Relaxed structures: SnSiGe2

One point defect at a time was put into SnSiGe2: Si vacancy (next to 3 Ge and 1 Sn); Ge-on-Sn antisite (next to 1 Ge and 3 Si); F interstitial. The perfect cell has 32 atoms. Its lattice was held, and the atoms relaxed.

SnSiGe2 (P3m1), relaxed in PBEsol (GPAW):
{"group": "P3m1", "cell": {"a": 4.115, "c": 13.585}, "sites": [["Ge", "1b", "1/3", "2/3", 0.5217], ["Ge", "1c", "2/3", "1/3", 0.2816], ["Ge", "1c", "2/3", "1/3", 0.4648], ["Ge", "1c", "2/3", "1/3", 0.9626], ["Si", "1b", "1/3", "2/3", 0.229], ["Si", "1c", "2/3", "1/3", 0.786], ["Sn", "1b", "1/3", "2/3", 0.0375], ["Sn", "1b", "1/3", "2/3", 0.7167]]}

A neutral Si vacancy (next to 3 Ge and 1 Sn) in SnSiGe2 (P3m1), 32-atom cell, relaxed in PBEsol (GPAW):
{"group": "P3m1", "cell": {"a": 8.23, "c": 13.585}, "sites": [["Ge", "1a", 0, 0, 0.5131], ["Ge", "1c", "2/3", "1/3", 0.2736], ["Ge", "1c", "2/3", "1/3", 0.4587], ["Ge", "1c", "2/3", "1/3", 0.9606], ["Ge", "3d", 0.0015, 0.5007, 0.5183], ["Ge", "3d", 0.1284, 0.2569, 0.9706], ["Ge", "3d", 0.1666, 0.3333, 0.4552], ["Ge", "3d", 0.1705, 0.341, 0.2699], ["Si", "1c", "2/3", "1/3", 0.7839], ["Si", "3d", 0.0018, 0.5009, 0.2172], ["Si", "3d", 0.1628, 0.3257, 0.7915], ["Sn", "1a", 0, 0, 0.1828], ["Sn", "1a", 0, 0, 0.708], ["Sn", "3d", 0.0054, 0.5027, 0.7171], ["Sn", "3d", 0.0175, 0.5087, 0.0237]]}

A neutral Ge-on-Sn antisite (next to 1 Ge and 3 Si) in SnSiGe2 (P3m1), 32-atom cell, relaxed in PBEsol (GPAW):
{"group": "P3m1", "cell": {"a": 8.23, "c": 13.585}, "sites": [["Ge", "1a", 0, 0, 0.5316], ["Ge", "1a", 0, 0, 0.7185], ["Ge", "1c", "2/3", "1/3", 0.2798], ["Ge", "1c", "2/3", "1/3", 0.4634], ["Ge", "1c", "2/3", "1/3", 0.9643], ["Ge", "3d", 0.1652, 0.3304, 0.9595], ["Ge", "3d", 0.1656, 0.3313, 0.4677], ["Ge", "3d", 0.1661, 0.3321, 0.2835], ["Ge", "3d", 0.5005, 0.001, 0.5221], ["Si", "1a", 0, 0, 0.2293], ["Si", "1c", "2/3", "1/3", 0.7875], ["Si", "3d", 0.0014, 0.5007, 0.2285], ["Si", "3d", 0.1599, 0.3199, 0.7816], ["Sn", "1a", 0, 0, 0.038], ["Sn", "3d", 0.0028, 0.5014, 0.0358], ["Sn", "3d", 0.5005, 0.0011, 0.7171]]}

A neutral F interstitial in SnSiGe2 (P3m1), 32-atom cell, relaxed in PBEsol (GPAW):
{"group": "P3m1", "cell": {"a": 8.23, "c": 13.585}, "sites": [["F", "1c", "2/3", "1/3", 0.6323], ["Ge", "1a", 0, 0, 0.2803], ["Ge", "1a", 0, 0, 0.4621], ["Ge", "1a", 0, 0, 0.9582], ["Ge", "1b", "1/3", "2/3", 0.5199], ["Ge", "3d", 0.0001, 0.5, 0.2828], ["Ge", "3d", 0.0017, 0.5009, 0.9624], ["Ge", "3d", 0.3308, 0.1654, 0.5209], ["Ge", "3d", 0.501, 0.0019, 0.4659], ["Si", "1a", 0, 0, 0.7829], ["Si", "1b", "1/3", "2/3", 0.2304], ["Si", "3d", 0.0023, 0.5012, 0.7872], ["Si", "3d", 0.3337, 0.1668, 0.2285], ["Sn", "1b", "1/3", "2/3", 0.0401], ["Sn", "1b", "1/3", "2/3", 0.7156], ["Sn", "3d", 0.3322, 0.1661, 0.0374], ["Sn", "3d", 0.3407, 0.1703, 0.7141]]}
